Relaxed structures: Ce2LaO3

One point defect at a time was put into Ce2LaO3: O vacancy (next to 6 Ce); Ce vacancy; La interstitial. The perfect cell has 24 atoms. Its lattice was held, and the atoms relaxed.

A neutral O vacancy (next to 6 Ce) in Ce2LaO3 (P-3m1), 24-atom cell, relaxed in PBEsol:
{"group": "P-3m1", "cell": {"a": 7.024, "c": 8.641}, "sites": [["Ce", "2d", "1/3", "2/3", 0.8383], ["Ce", "6i", 0.1685, 0.337, 0.1642], ["La", "1b", 0, 0, 0.5], ["La", "3f", 0, 0.5, 0.5], ["O", "2d", "1/3", "2/3", 0.3222], ["O", "3e", 0, 0.5, 0], ["O", "6i", 0.1672, 0.3343, 0.678]]}

A neutral Ce vacancy in Ce2LaO3 (P-3m1), 24-atom cell, spin-polarized, relaxed in PBEsol:
{"group": "P3m1", "cell": {"a": 7.024, "c": 8.641}, "sites": [["Ce", "1c", "2/3", "1/3", 0.1693], ["Ce", "3d", 0.1673, 0.3345, 0.1577], ["Ce", "3d", 0.3321, 0.166, 0.8381], ["La", "1a", 0, 0, 0.4914], ["La", "3d", 0.0028, 0.5014, 0.5038], ["O", "1a", 0, 0, 0.9959], ["O", "1b", "1/3", "2/3", 0.3199], ["O", "1c", "2/3", "1/3", 0.6817], ["O", "3d", 0.1567, 0.3134, 0.6743], ["O", "3d", 0.3342, 0.1671, 0.3219], ["O", "3d", 0.5057, 0.0115, 0.0055]]}

A neutral La interstitial in Ce2LaO3 (P-3m1), 24-atom cell, relaxed in PBEsol:
{"group": "P3m1", "cell": {"a": 7.024, "c": 8.641}, "sites": [["Ce", "1b", "1/3", "2/3", 0.0601], ["Ce", "1c", "2/3", "1/3", 0.1509], ["Ce", "3d", 0.1404, 0.2808, 0.1631], ["Ce", "3d", 0.3305, 0.1653, 0.8132], ["La", "1a", 0, 0, 0.4849], ["La", "1b", "1/3", "2/3", 0.7601], ["La", "3d", 0.5025, 0.0051, 0.4811], ["O", "1a", 0, 0, 0.9664], ["O", "1b", "1/3", "2/3", 0.3247], ["O", "1c", "2/3", "1/3", 0.6624], ["O", "3d", 0.1584, 0.3169, 0.6484], ["O", "3d", 0.3416, 0.1708, 0.3173], ["O", "3d", 0.5228, 0.0457, 0.9697]]}
